Computed properties of Hf3Cr2C4N (R3m)

This crystal was derived from Hf3Ti2C4N (R3m; itself made from HfC by substitution) by replacing Ti by V, then replacing V by Cr.

The geometry is from PBEsol (our DFT code, 420 eV cutoff) under symmetry constraints. Single-point runs followed with the hybrid HSE06 (our DFT code). Values from the machine-learned potential MACE-MPA-0 follow a separate relaxation.

Computing times, on virtual CPUs of a shared AMD EPYC server
Method | k-points | One run
PBEsol (our DFT code) | 10×10×10 | 1.7 min on 2 CPUs
rMS-RPBEl (VASP) | 10×10×10 | not given
r2SCAN (our DFT code) | 10×10×10 | 82 s on 2 CPUs
HSE06 (our DFT code) | 10×10×10 | 1.8 min on 16 CPUs
MACE-MPA-0 | n/a | under 1 s on 1 CPU
PBEsol+DMFT (w2dynamics) | 12×12×12 | not given
One run is the wall time to compute the 10-atom cell from scratch, at fixed geometry with those k-points, plus any analysis of its bands, orbitals and charges, which differs between methods. DMFT's k-points and times are for primitive cells, which can have fewer atoms, and one run covers its bands and all the iterations of its loop.

The formation energy's elemental references include diamond-cubic C. HSE06 tends to make a metal's bands too wide and its moments too large, so a GGA is often nearer to measurement. Bulk Hf3Cr2C4N was computed with parallel spins. At its relaxed geometry under PBEsol, one antiparallel start ends within 15 meV per magnetic atom, so the true order is left open. A review of the runs doubts the formation energy from HSE06 (our DFT code), as the result may owe much to the strain of another method's geometry.

The crystal is trigonal (R3m). Its primitive cell in POSCAR format:
Hf3Cr2C4N
1.0
-3.1666 0 0
1.5833 -2.7423 0
1.5833 0.9141 12.2133
C N Cr Hf
4 1 2 3
Direct
0.5801 0.2901 0.8702
0.7967 0.8983 0.695
0.2083 0.1042 0.3125
0.3939 0.697 0.0909
0.0139 0.5069 0.5208
0.1892 0.5946 0.7838
0.4176 0.2088 0.6265
0.9861 0.993 0.9791
0.6146 0.8073 0.4218
0.7996 0.3998 0.1994

At 0 K, MACE-MPA-0 finds it unstable, with imaginary vibration in a supercell of 40 atoms (down to 63i cm⁻¹).

Formation energy (eV/atom): MACE-MPA-0 gives −0.664
Spin moment per atom (μB): HSE06 gives 0.48
Volume per atom (Å³): MACE-MPA-0 gives 10.81
Bulk modulus (GPa): MACE-MPA-0 gives 242

Dynamical mean-field theory (PBEsol+DMFT in w2dynamics; U = 5.7 eV and J = 0.7 eV on Cr d; a static U of 6 eV on N p) describes the paramagnet at 600 K. Such results depend on U and J, and some true Mott insulators stay metals. The paramagnet is a metal whose quasiparticles are damped, so its mass enhancement is rough. It has a mass enhancement of 2.7 and unscreened d moments of up to 1.2 μB.